Relaxed structures: TiTaC2

In TiTaC2, every C atom was replaced by Si or Ge. Each began in the structure of TiTaC2, and the atoms and the lattice relaxed within its symmetry.

TiTaGe2 (R-3m), relaxed in PBEsol:
{"group": "R-3m", "cell": {"a": 3.635, "c": 17.977}, "sites": [["Ge", "6c", 0, 0, 0.2522], ["Ta", "3b", 0, 0, 0.5], ["Ti", "3a", 0, 0, 0]]}

TiTaGe2 (R-3m), relaxed in r2SCAN:
{"group": "R-3m", "cell": {"a": 3.668, "c": 18.074}, "sites": [["Ge", "6c", 0, 0, 0.2517], ["Ta", "3b", 0, 0, 0.5], ["Ti", "3a", 0, 0, 0]]}
